Relaxed structures: SrV2PdO8

In SrV2PdO8, every O atom was replaced by S or Se. Each began in the structure of SrV2PdO8, and the atoms and the lattice relaxed within its symmetry.

SrV2PdO8 (P-3), relaxed in LDA+U (our DFT code):
{"group": "P-3", "cell": {"a": 5.032, "c": 6.892}, "sites": [["O", "2d", "1/3", "2/3", 0.023], ["O", "6g", 0.028, 0.3116, 0.3225], ["Pd", "1b", 0, 0, 0.5], ["Sr", "1a", 0, 0, 0], ["V", "2d", "1/3", "2/3", 0.2611]]}

SrV2PdO8 (P-3), relaxed in r2SCAN+D3(BJ) (our DFT code):
{"group": "P-3", "cell": {"a": 5.073, "c": 7.026}, "sites": [["O", "2d", "1/3", "2/3", 0.0301], ["O", "6g", 0.0281, 0.3142, 0.3248], ["Pd", "1b", 0, 0, 0.5], ["Sr", "1a", 0, 0, 0], ["V", "2d", "1/3", "2/3", 0.2642]]}

SrV2PdO8 (P-3), relaxed in LC-ωPBE (VASP):
{"group": "P-3", "cell": {"a": 5.228, "c": 6.926}, "sites": [["O", "2d", "1/3", "2/3", 0.0289], ["O", "6g", 0.0634, 0.3159, 0.3258], ["Pd", "1b", 0, 0, 0.5], ["Sr", "1a", 0, 0, 0], ["V", "2d", "1/3", "2/3", 0.2624]]}

SrV2PdO8 (P-3), relaxed in HSE06 (VASP):
{"group": "P-3", "cell": {"a": 5.244, "c": 6.973}, "sites": [["O", "2d", "1/3", "2/3", 0.0285], ["O", "6g", 0.0622, 0.3158, 0.3246], ["Pd", "1b", 0, 0, 0.5], ["Sr", "1a", 0, 0, 0], ["V", "2d", "1/3", "2/3", 0.2623]]}

SrV2PdO8 (P-3), relaxed in vdW-DF-cx (SIESTA):
{"group": "P-3", "cell": {"a": 5.025, "c": 7.09}, "sites": [["O", "2d", "1/3", "2/3", 0.0324], ["O", "6g", 0.013, 0.3126, 0.3247], ["Pd", "1b", 0, 0, 0.5], ["Sr", "1a", 0, 0, 0], ["V", "2d", "1/3", "2/3", 0.267]]}

SrV2PdS8 (P-3), unstable to distortion according to a learned potential, relaxed in PBEsol (VASP):
{"group": "P-3", "cell": {"a": 5.858, "c": 8.317}, "sites": [["Pd", "1b", 0, 0, 0.5], ["S", "2d", "1/3", "2/3", 0.0063], ["S", "6g", 0.0216, 0.6952, 0.6779], ["Sr", "1a", 0, 0, 0], ["V", "2d", "1/3", "2/3", 0.2576]]}

SrV2PdS8 (P-3), unstable to distortion according to a learned potential, relaxed in LDA+U (our DFT code):
{"group": "P-3", "cell": {"a": 5.806, "c": 8.181}, "sites": [["Pd", "1b", 0, 0, 0.5], ["S", "2d", "1/3", "2/3", 0.0045], ["S", "6g", 0.0275, 0.6978, 0.6795], ["Sr", "1a", 0, 0, 0], ["V", "2d", "1/3", "2/3", 0.2585]]}

SrV2PdS8 (P-3), unstable to distortion according to a learned potential, relaxed in r2SCAN+D3(BJ) (our DFT code):
{"group": "P-3", "cell": {"a": 5.929, "c": 8.364}, "sites": [["Pd", "1b", 0, 0, 0.5], ["S", "2d", "1/3", "2/3", 0.0098], ["S", "6g", 0.0162, 0.6928, 0.6768], ["Sr", "1a", 0, 0, 0], ["V", "2d", "1/3", "2/3", 0.2592]]}

SrV2PdS8 (P-3), unstable to distortion according to a learned potential, relaxed in HSE06 (VASP):
{"group": "P-3", "cell": {"a": 5.981, "c": 8.375}, "sites": [["Pd", "1b", 0, 0, 0.5], ["S", "2d", "1/3", "2/3", 0.0152], ["S", "6g", 0.0089, 0.6931, 0.6767], ["Sr", "1a", 0, 0, 0], ["V", "2d", "1/3", "2/3", 0.2618]]}

SrV2PdSe8 (P-3), unstable to distortion according to a learned potential, relaxed in PBEsol (VASP):
{"group": "P-3", "cell": {"a": 6.125, "c": 8.758}, "sites": [["Pd", "1b", 0, 0, 0.5], ["Se", "2d", "1/3", "2/3", 0.0008], ["Se", "6g", 0.0284, 0.6965, 0.6783], ["Sr", "1a", 0, 0, 0], ["V", "2d", "1/3", "2/3", 0.2548]]}

SrV2PdSe8 (P-3), unstable to distortion according to a learned potential, relaxed in LDA+U (our DFT code):
{"group": "P-3", "cell": {"a": 6.083, "c": 8.593}, "sites": [["Pd", "1b", 0, 0, 0.5], ["Se", "2d", "1/3", "2/3", 0.0006], ["Se", "6g", 0.0335, 0.7, 0.6803], ["Sr", "1a", 0, 0, 0], ["V", "2d", "1/3", "2/3", 0.2574]]}

SrV2PdSe8 (P-3), unstable to distortion according to a learned potential, relaxed in r2SCAN+D3(BJ) (our DFT code):
{"group": "P-3", "cell": {"a": 6.207, "c": 8.785}, "sites": [["Pd", "1b", 0, 0, 0.5], ["Se", "2d", "1/3", "2/3", 0.0046], ["Se", "6g", 0.0218, 0.694, 0.6774], ["Sr", "1a", 0, 0, 0], ["V", "2d", "1/3", "2/3", 0.2571]]}

SrV2PdSe8 (P-3), unstable to distortion according to a learned potential, relaxed in LC-ωPBE (VASP):
{"group": "P-3", "cell": {"a": 6.224, "c": 8.62}, "sites": [["Pd", "1b", 0, 0, 0.5], ["Se", "2d", "1/3", "2/3", 0.0131], ["Se", "6g", 0.0161, 0.6954, 0.6759], ["Sr", "1a", 0, 0, 0], ["V", "2d", "1/3", "2/3", 0.2632]]}

SrV2PdSe8 (P-3), unstable to distortion according to a learned potential, relaxed in HSE06 (VASP):
{"group": "P-3", "cell": {"a": 6.257, "c": 8.793}, "sites": [["Pd", "1b", 0, 0, 0.5], ["Se", "2d", "1/3", "2/3", 0.0092], ["Se", "6g", 0.016, 0.6943, 0.6778], ["Sr", "1a", 0, 0, 0], ["V", "2d", "1/3", "2/3", 0.2594]]}

SrV2PdSe8 (P-3), unstable to distortion according to a learned potential, relaxed in vdW-DF-cx (SIESTA):
{"group": "P-3", "cell": {"a": 6.221, "c": 8.802}, "sites": [["Pd", "1b", 0, 0, 0.5], ["Se", "2d", "1/3", "2/3", 0.0011], ["Se", "6g", 0.0286, 0.6937, 0.6777], ["Sr", "1a", 0, 0, 0], ["V", "2d", "1/3", "2/3", 0.2565]]}
